Relaxed structures: AlIn3AsSb3

In AlIn3AsSb3, every As atom was replaced by N or P. Each began in the structure of AlIn3AsSb3, and the atoms and the lattice relaxed within its symmetry.

AlIn3PSb3 (R3m), relaxed in PBEsol:
{"group": "R3m", "cell": {"a": 8.863, "c": 10.803}, "sites": [["Al", "3a", 0, 0, 0.2308], ["In", "9b", 0.1737, 0.3474, 0.59], ["P", "3a", 0, 0, 0.0058], ["Sb", "9b", 0.0153, 0.5076, 0.9978]]}

AlIn3PSb3 (R3m), held on the lattice of AlIn3AsSb3, relaxed in PBEsol:
{"group": "R3m", "cell": {"a": 8.941, "c": 10.908}, "sites": [["Al", "3a", 0, 0, 0.2315], ["In", "9b", 0.1738, 0.3476, 0.5897], ["P", "3a", 0, 0, 0.0064], ["Sb", "9b", 0.0146, 0.5073, 0.9976]]}
